Relaxed structures from a DFT study of 2H-WSe2 (P63/mmc) with As on 2.08% of the Se sites (6.7×10²⁰ cm⁻³); bulk layered crystal, periodic array of neutral dopants, at the undoped r2SCAN+rVV10 lattice

They can include metastable forms, forms that only their symmetry keeps from distorting, and reference structures, such as a clean host or a free molecule. Many lattices were held, and may come from another functional.

A doped cell (1 As, 47 Se and 24 W atoms), relaxed in r2SCAN+rVV10 on the undoped crystal's lattice:
72
Lattice="-9.9001 -5.7158 0 -9.9001 5.7158 0 0 0 -13.1509" pbc="T T T"
Se -13.2 -1.91 -11.526
Se -9.9 -1.91 -11.526
Se -6.599 -1.909 -11.526
Se -18.151 0.948 -11.525
Se -14.849 0.949 -11.526
Se -11.55 0.949 -11.525
Se -8.251 0.949 -11.526
Se -4.949 0.948 -11.525
Se -1.65 0.948 -11.526
Se -13.199 3.807 -11.526
Se -9.901 3.807 -11.526
Se -6.601 3.807 -11.526
W -9.901 -3.816 -9.856
W -14.85 -0.957 -9.857
W -11.55 -0.957 -9.857
W -8.25 -0.957 -9.857
W -4.949 -0.958 -9.856
W -16.5 1.901 -9.857
W -13.2 1.903 -9.856
W -9.9 1.903 -9.856
W -6.6 1.901 -9.857
W -3.299 1.9 -9.856
W -11.55 4.759 -9.855
W -8.251 4.758 -9.856
Se -13.2 -1.91 -8.189
Se -9.9 -1.91 -8.189
Se -6.6 -1.91 -8.189
Se -18.15 0.948 -8.189
Se -14.85 0.949 -8.189
Se -11.55 0.949 -8.189
Se -8.25 0.949 -8.189
Se -4.95 0.948 -8.189
Se -1.65 0.946 -8.185
Se -13.198 3.808 -8.185
Se -9.902 3.808 -8.185
Se -6.6 3.806 -8.19
Se -9.901 -3.818 -4.956
Se -6.591 -3.806 -4.958
Se -14.846 -0.951 -4.959
Se -11.546 -0.958 -4.959
Se -8.246 -0.952 -4.959
Se -4.937 -0.95 -4.956
As -1.646 -0.951 -4.989
Se -13.191 1.915 -4.956
Se -9.902 1.914 -4.956
Se -6.602 1.91 -4.959
Se -3.292 1.897 -4.956
Se -8.256 4.766 -4.955
W -8.239 -4.757 -3.293
W -16.496 -1.902 -3.291
W -13.198 -1.905 -3.291
W -9.895 -1.906 -3.291
W -6.595 -1.902 -3.291
W -3.283 -1.896 -3.292
W -11.547 0.945 -3.294
W -1.646 0.938 -3.292
W -14.844 0.954 -3.291
W -8.248 0.953 -3.292
W -4.955 0.959 -3.293
W -9.91 3.82 -3.292
Se -9.89 -3.811 -1.626
Se -6.593 -3.807 -1.625
Se -14.846 -0.951 -1.625
Se -11.546 -0.955 -1.625
Se -8.246 -0.951 -1.625
Se -1.646 -0.951 -1.615
Se -18.145 -0.945 -1.626
Se -4.948 -0.945 -1.626
Se -13.192 1.902 -1.626
Se -9.901 1.902 -1.626
Se -6.6 1.909 -1.625
Se -3.302 1.905 -1.626
